Relaxed structures: Hf2ZrS6

In Hf2ZrS6, one S atom in 24 (site 1 of 3) was replaced by Se or I. All runs used one cell of 36 atoms, in which the atoms and the lattice relaxed.

Hf2ZrS6 (P-3m1), relaxed in optB88-vdW (CP2K):
{"group": "P-3m1", "cell": {"a": 3.65, "c": 17.488}, "sites": [["Hf", "2c", 0, 0, 0.1667], ["S", "2d", "1/3", "2/3", 0.0842], ["S", "2d", "1/3", "2/3", 0.4156], ["S", "2d", "1/3", "2/3", 0.7509], ["Zr", "1b", 0, 0, 0.5]]}

Se substituting for S (site 1 of 3) in Hf2ZrS6 (P-3m1), 1 in 24, relaxed in PBE+D3(BJ) (VASP):
{"group": "P3m1", "cell": {"a": 7.238, "c": 17.276}, "sites": [["Hf", "1c", "2/3", "1/3", 0.1678], ["Hf", "1c", "2/3", "1/3", 0.8317], ["Hf", "3d", 0.1667, 0.3335, 0.8322], ["Hf", "3d", 0.1677, 0.3355, 0.1691], ["S", "1a", 0, 0, 0.4153], ["S", "1a", 0, 0, 0.7487], ["S", "1b", "1/3", "2/3", 0.2527], ["S", "1b", "1/3", "2/3", 0.5851], ["S", "1b", "1/3", "2/3", 0.916], ["S", "3d", 0.0001, 0.5001, 0.0849], ["S", "3d", 0.0005, 0.5002, 0.7484], ["S", "3d", 0.3328, 0.1664, 0.2518], ["S", "3d", 0.3333, 0.1666, 0.5852], ["S", "3d", 0.3341, 0.167, 0.9155], ["S", "3d", 0.5, 0.0001, 0.4153], ["Se", "1a", 0, 0, 0.0746], ["Zr", "1c", "2/3", "1/3", 0.5003], ["Zr", "3d", 0.1667, 0.3333, 0.5002]]}

Se substituting for S (site 1 of 3) in Hf2ZrS6 (P-3m1), 1 in 24, relaxed in optB88-vdW (CP2K):
{"group": "P3m1", "cell": {"a": 7.31, "c": 17.555}, "sites": [["Hf", "1c", "2/3", "1/3", 0.1671], ["Hf", "1c", "2/3", "1/3", 0.8318], ["Hf", "3d", 0.1667, 0.3335, 0.8328], ["Hf", "3d", 0.1678, 0.3356, 0.1691], ["S", "1a", 0, 0, 0.416], ["S", "1a", 0, 0, 0.7509], ["S", "1b", "1/3", "2/3", 0.251], ["S", "1b", "1/3", "2/3", 0.5839], ["S", "1b", "1/3", "2/3", 0.915], ["S", "3d", 0.0006, 0.5003, 0.0862], ["S", "3d", 0.0008, 0.5004, 0.7505], ["S", "3d", 0.3332, 0.1666, 0.2499], ["S", "3d", 0.3332, 0.1666, 0.5839], ["S", "3d", 0.3345, 0.1672, 0.9144], ["S", "3d", 0.5001, 0.0002, 0.416], ["Se", "1a", 0, 0, 0.0761], ["Zr", "1c", "2/3", "1/3", 0.5001], ["Zr", "3d", 0.1667, 0.3333, 0.4999]]}

I substituting for S (site 1 of 3) in Hf2ZrS6 (P-3m1), 1 in 24, relaxed in PBE+D3(BJ) (VASP):
{"group": "P3m1", "cell": {"a": 7.229, "c": 17.553}, "sites": [["Hf", "1c", "2/3", "1/3", 0.1721], ["Hf", "1c", "2/3", "1/3", 0.8258], ["Hf", "3d", 0.167, 0.3339, 0.8278], ["Hf", "3d", 0.1729, 0.3458, 0.1765], ["I", "1a", 0, 0, 0.0645], ["S", "1a", 0, 0, 0.4167], ["S", "1a", 0, 0, 0.746], ["S", "1b", "1/3", "2/3", 0.2609], ["S", "1b", "1/3", "2/3", 0.5842], ["S", "1b", "1/3", "2/3", 0.9112], ["S", "3d", 0.0014, 0.5007, 0.745], ["S", "3d", 0.0033, 0.5016, 0.0904], ["S", "3d", 0.3304, 0.1652, 0.2547], ["S", "3d", 0.3331, 0.1666, 0.5845], ["S", "3d", 0.3361, 0.1681, 0.9101], ["S", "3d", 0.5002, 0.0004, 0.4166], ["Zr", "1c", "2/3", "1/3", 0.5008], ["Zr", "3d", 0.1666, 0.3332, 0.5006]]}

I substituting for S (site 1 of 3) in Hf2ZrS6 (P-3m1), 1 in 24, relaxed in optB88-vdW (CP2K):
{"group": "P3m1", "cell": {"a": 7.305, "c": 17.84}, "sites": [["Hf", "1c", "2/3", "1/3", 0.1729], ["Hf", "1c", "2/3", "1/3", 0.8259], ["Hf", "3d", 0.167, 0.334, 0.8272], ["Hf", "3d", 0.1736, 0.3472, 0.1768], ["I", "1a", 0, 0, 0.0654], ["S", "1a", 0, 0, 0.4177], ["S", "1a", 0, 0, 0.7471], ["S", "1b", "1/3", "2/3", 0.2599], ["S", "1b", "1/3", "2/3", 0.5833], ["S", "1b", "1/3", "2/3", 0.9091], ["S", "3d", 0.0011, 0.5005, 0.7463], ["S", "3d", 0.0032, 0.5016, 0.0925], ["S", "3d", 0.3297, 0.1648, 0.2532], ["S", "3d", 0.3331, 0.1665, 0.5836], ["S", "3d", 0.3358, 0.1679, 0.908], ["S", "3d", 0.5003, 0.0005, 0.4176], ["Zr", "1c", "2/3", "1/3", 0.501], ["Zr", "3d", 0.1666, 0.3332, 0.5006]]}
